Relaxed structures: MgCd2ZnS4

In MgCd2ZnS4, a fraction x of the Cd atoms was replaced by Hg. Every composition used one cell of 24 atoms with 6 of these sites, and the atoms and the lattice relaxed.

MgHg2ZnS4 (P3m1), relaxed in PBEsol (VASP):
{"group": "P3m1", "cell": {"a": 4.02, "c": 13.212}, "sites": [["Hg", "1b", "1/3", "2/3", 0.5002], ["Hg", "1b", "1/3", "2/3", 0.9912], ["Mg", "1a", 0, 0, 0.2519], ["S", "1a", 0, 0, 0.067], ["S", "1a", 0, 0, 0.5752], ["S", "1b", "1/3", "2/3", 0.3095], ["S", "1b", "1/3", "2/3", 0.7999], ["Zn", "1a", 0, 0, 0.751]]}
